Relaxed structures: ScInO3

Biaxial strain was applied to ScInO3 in the (10-10) plane. Positive strain is tensile. The atoms and the rest of the lattice relaxed, so that the only stress is the imposed one.

ScInO3 (R3c), -1% biaxial strain in the (10-10) plane, relaxed in PBEsol:
{"group": "Cc", "cell": {"a": 9.445, "b": 5.348, "c": 5.701, "beta": 123.43}, "sites": [["In", "4a", 0.1105, 0.2488, 0.0793], ["O", "4a", 0.1512, 0.3856, 0.7453], ["O", "4a", 0.3536, 0.089, 0.2442], ["O", "4a", 0.4903, 0.4504, 0.7453], ["Sc", "4a", 0.3944, 0.2506, 0.9359]]}

ScInO3 (R3c), -0.5% biaxial strain in the (10-10) plane, relaxed in PBEsol:
{"group": "Cc", "cell": {"a": 9.4, "b": 5.375, "c": 5.714, "beta": 123.2}, "sites": [["In", "4a", 0.1098, 0.2494, 0.0783], ["O", "4a", 0.1515, 0.3862, 0.7453], ["O", "4a", 0.3535, 0.0887, 0.2447], ["O", "4a", 0.4902, 0.4511, 0.7453], ["Sc", "4a", 0.395, 0.2503, 0.9365]]}

ScInO3 (R3c), +0.5% biaxial strain in the (10-10) plane, relaxed in PBEsol:
{"group": "Cc", "cell": {"a": 9.313, "b": 5.429, "c": 5.744, "beta": 122.77}, "sites": [["In", "4a", 0.3916, 0.2506, 0.9237], ["O", "4a", 0.01, 0.4523, 0.2548], ["O", "4a", 0.1467, 0.0881, 0.7543], ["O", "4a", 0.348, 0.3871, 0.2548], ["Sc", "4a", 0.1037, 0.2498, 0.0624]]}

ScInO3 (R3c), +1% biaxial strain in the (10-10) plane, relaxed in PBEsol:
{"group": "Cc", "cell": {"a": 9.271, "b": 5.456, "c": 5.759, "beta": 122.57}, "sites": [["In", "4a", 0.3924, 0.2511, 0.9247], ["O", "4a", 0.0101, 0.4528, 0.2549], ["O", "4a", 0.1467, 0.0878, 0.7538], ["O", "4a", 0.3478, 0.3876, 0.2548], ["Sc", "4a", 0.103, 0.2496, 0.0619]]}

ScInO3 (R3c), +1% biaxial strain in the (10-10) plane, other dimensions held, relaxed in PBEsol:
{"group": "Cc", "cell": {"a": 9.356, "b": 5.456, "c": 5.769, "beta": 122.72}, "sites": [["In", "4a", 0.3919, 0.2506, 0.9244], ["O", "4a", 0.0099, 0.4521, 0.2547], ["O", "4a", 0.1467, 0.0882, 0.754], ["O", "4a", 0.348, 0.3872, 0.2547], ["Sc", "4a", 0.1036, 0.2498, 0.0622]]}
